Trigonal Al3Ga3Sb4As2 from first principles

Al3Ga3Sb4As2 was derived from Al3B3P4As2 (P3m1; itself made from AlP by substitution) by replacing P by Sb, then replacing B by Ga.

The geometry is from r2SCAN (our DFT code, 500 eV cutoff) under symmetry constraints. Single-point runs followed with the hybrid HSE06 (VASP). Values from PBEsol (our DFT code) follow a separate relaxation.

Computing times, on virtual CPUs of a shared AMD EPYC server
Method | k-points | One run
r2SCAN (our DFT code) | 7×7×1 | 55 s on 1 CPU
r2SCAN (GPAW) | 7×7×1 | not given
PBEsol (our DFT code) | 7×7×1 | 37 s on 1 CPU
r2SCAN+rVV10 (VASP) | 7×7×1 | not given
HSE06 (VASP) | 8×8×1 | not given
One run is the wall time to compute the 12-atom cell from scratch, at fixed geometry with those k-points, plus any analysis of its bands, orbitals and charges, which differs between methods. HSE06 (VASP) takes its exact exchange from every second k-point along each axis.

Spin-orbit coupling is left out of the properties listed below, though the crystal holds Sb. The hardness isn't simulated, but is estimated as 0.151 times the shear modulus, by Teter's empirical rule. In tests on known covalent crystals, that was typically within 20% of the measured hardness, and at times 50% off. It leaves out the hardening of real samples by alloying, dopants and other defects.

The crystal is trigonal (P3m1). Its primitive cell in fractional coordinates:
a, b, c = 4.245, 4.245, 20.776 Å; α, β, γ = 90°, 90°, 120°
Ga 0 0 0.0071
Ga 0.3333 0.6667 0.1792
Ga 0 0 0.4863
Al 0.6667 0.3333 0.3332
Al 0.3333 0.6667 0.6597
Al 0.6667 0.3333 0.8341
Sb 0.3333 0.6667 0.0514
Sb 0.3333 0.6667 0.5314
Sb 0.6667 0.3333 0.7057
Sb 0 0 0.8796
As 0.6667 0.3333 0.2147
As 0 0 0.3677

At 0 K, PBEsol finds no imaginary vibration at the zone centre.

Property | Method and value
Band gap (eV) | r2SCAN gives 0.09, HSE06 gives 0.43, PBEsol gives 0.00
Formation energy (eV/atom) | r2SCAN gives −0.312, PBEsol gives −0.173
Volume per atom (Å³) | r2SCAN gives 27.02, PBEsol gives 26.80
Bulk modulus (GPa) | PBEsol gives 57
Vickers hardness estimate (GPa) | PBEsol gives 4.7
Shear modulus (GPa) | PBEsol gives 31

The r2SCAN gap is so narrow that the bands may be crossed or inverted.